NaCsNbSe2 (P3m1)

NaCsNbSe2 was modelled from NaLiVO2 (P3m1; itself made from Li2VO2 by substitution) by replacing V by Nb, then replacing O by Se, then replacing Li by Cs.

PBE: plane-wave DFT (Quantum ESPRESSO), gave the structure
PET-OMat-S: machine-learned potential, relaxed for itself

Computing times, on virtual CPUs of a shared server
Method | k-points | One run
PBE (Quantum ESPRESSO) | 11×11×4 | 2.5 min on 2 CPUs
r2SCAN (VASP) | 11×11×4 | not given
PET-OMat-S | n/a | under 1 s on 1 CPU
One run is the wall time to compute the 5-atom cell from scratch, at fixed geometry with those k-points, plus any analysis of its bands, orbitals and charges, which differs between methods.

An atom moved by 0.8 Å as the cell relaxed, so its bonds may not be those that it was built with. A machine-learned potential finds that this structure, once disturbed, distorts and gains at least 72 meV per atom. The density of states is a broadened average over interpolated bands, and can be 20% or more from the value at the Fermi level itself.

Formation energy (eV/atom): PBE gives −0.588, PET-OMat-S gives −0.586
Volume per atom (Å³): PBE gives 29.86, PET-OMat-S gives 29.55
Bulk modulus (GPa): PET-OMat-S gives 24
Density of states at E_F (states/eV per atom): PBE gives 0.55

It has no band gap in PBE.

At 0 K, PET-OMat-S finds it unstable, with imaginary vibration in a supercell of 80 atoms (down to 178i cm⁻¹).

The crystal is trigonal (P3m1). Its primitive cell in extended XYZ format, in Å:
5
Lattice="-1.9198 0.0117 -3.3251 1.9198 0.0117 -3.3251 0 -11.6949 -0.0412" pbc="T T T"
Cs 0 -9.753 -2.251
Se 0 -7.242 -4.459
Se 0 -4.211 -2.232
Na 0 -2.219 -4.441
Nb 0 -5.765 -0.02